Relaxed structures: In2SbBi

One point defect at a time was put into In2SbBi: Sb-on-In antisite; Bi-on-Sb antisite. The perfect cell has 32 atoms. Its lattice was held, and the atoms relaxed.

A neutral Sb-on-In antisite in In2SbBi (P-4m2), 32-atom cell, relaxed in r2SCAN:
{"group": "Fmm2", "cell": {"a": 18.826, "b": 18.826, "c": 13.312}, "sites": [["Bi", "8c", 0, 0.1247, 0.6255], ["Bi", "8c", 0, 0.129, 0.129], ["Bi", "16e", 0.2498, 0.1254, 0.1245], ["In", "4a", 0, 0, 0.4972], ["In", "8b", 0.25, 0.25, 0.4965], ["In", "8c", 0, 0.2485, 0.4956], ["In", "8d", 0.2479, 0, 0.4981], ["In", "16e", 0.1255, 0.1263, 0.7521], ["In", "16e", 0.1263, 0.1249, 0.2549], ["Sb", "4a", 0, 0, 0.995], ["Sb", "8d", 0.1242, 0, 0.3755], ["Sb", "8d", 0.131, 0, 0.87], ["Sb", "16e", 0.1253, 0.25, 0.3754]]}

A neutral Sb-on-In antisite in In2SbBi (P-4m2), 32-atom cell, relaxed in PBEsol:
{"group": "Fmm2", "cell": {"a": 18.732, "b": 18.732, "c": 13.221}, "sites": [["Bi", "8c", 0, 0.1249, 0.6252], ["Bi", "8c", 0, 0.1291, 0.1288], ["Bi", "16e", 0.2499, 0.1254, 0.6247], ["In", "4a", 0, 0, 0.4972], ["In", "8b", 0.25, 0.25, 0.4964], ["In", "8c", 0, 0.2485, 0.4948], ["In", "8d", 0.2481, 0, 0.4982], ["In", "16e", 0.1252, 0.1263, 0.7525], ["In", "16e", 0.1265, 0.1246, 0.2547], ["Sb", "4a", 0, 0, 0.9954], ["Sb", "8d", 0.1244, 0, 0.3758], ["Sb", "8d", 0.1304, 0, 0.8704], ["Sb", "16e", 0.1253, 0.2497, 0.3751]]}

A neutral Sb-on-In antisite in In2SbBi (P-4m2), 32-atom cell, relaxed in r2SCAN+D4:
{"group": "Fmm2", "cell": {"a": 18.765, "b": 18.765, "c": 13.248}, "sites": [["Bi", "8c", 0, 0.1246, 0.6256], ["Bi", "8c", 0, 0.1289, 0.129], ["Bi", "16e", 0.2498, 0.1255, 0.1245], ["In", "4a", 0, 0, 0.4972], ["In", "8b", 0.25, 0.25, 0.4963], ["In", "8c", 0, 0.2484, 0.4957], ["In", "8d", 0.2478, 0, 0.4983], ["In", "16e", 0.1255, 0.1263, 0.7522], ["In", "16e", 0.1263, 0.1249, 0.2548], ["Sb", "4a", 0, 0, 0.9946], ["Sb", "8d", 0.1241, 0, 0.3755], ["Sb", "8d", 0.1314, 0, 0.8699], ["Sb", "16e", 0.1252, 0.25, 0.3754]]}

A neutral Bi-on-Sb antisite in In2SbBi (P-4m2), 32-atom cell, relaxed in r2SCAN:
{"group": "I-42m", "cell": {"a": 13.312, "c": 13.312}, "sites": [["Bi", "2b", 0, 0, 0.5], ["Bi", "16j", 0.0003, 0.2507, 0.2495], ["In", "8i", 0.1246, 0.1246, 0.1217], ["In", "8i", 0.1276, 0.1276, 0.6239], ["In", "16j", 0.1247, 0.3751, 0.8786], ["Sb", "2a", 0, 0, 0], ["Sb", "4c", 0, 0.5, 0], ["Sb", "8i", 0.2491, 0.2491, 0.9997]]}

A neutral Bi-on-Sb antisite in In2SbBi (P-4m2), 32-atom cell, relaxed in PBEsol:
{"group": "I-42m", "cell": {"a": 13.246, "c": 13.221}, "sites": [["Bi", "2b", 0, 0, 0.5], ["Bi", "16j", 0.0004, 0.2507, 0.2496], ["In", "8i", 0.1245, 0.1245, 0.1216], ["In", "8i", 0.1277, 0.1277, 0.6238], ["In", "16j", 0.1246, 0.3751, 0.8788], ["Sb", "2a", 0, 0, 0], ["Sb", "4c", 0, 0.5, 0], ["Sb", "8i", 0.249, 0.249, 0.9997]]}

A neutral Bi-on-Sb antisite in In2SbBi (P-4m2), 32-atom cell, relaxed in r2SCAN+D4:
{"group": "I-42m", "cell": {"a": 13.269, "c": 13.248}, "sites": [["Bi", "2b", 0, 0, 0.5], ["Bi", "16j", 0.0004, 0.2507, 0.2496], ["In", "8i", 0.1245, 0.1245, 0.1217], ["In", "8i", 0.1277, 0.1277, 0.6239], ["In", "16j", 0.1246, 0.3751, 0.8787], ["Sb", "2a", 0, 0, 0], ["Sb", "4c", 0, 0.5, 0], ["Sb", "8i", 0.249, 0.249, 0.9997]]}
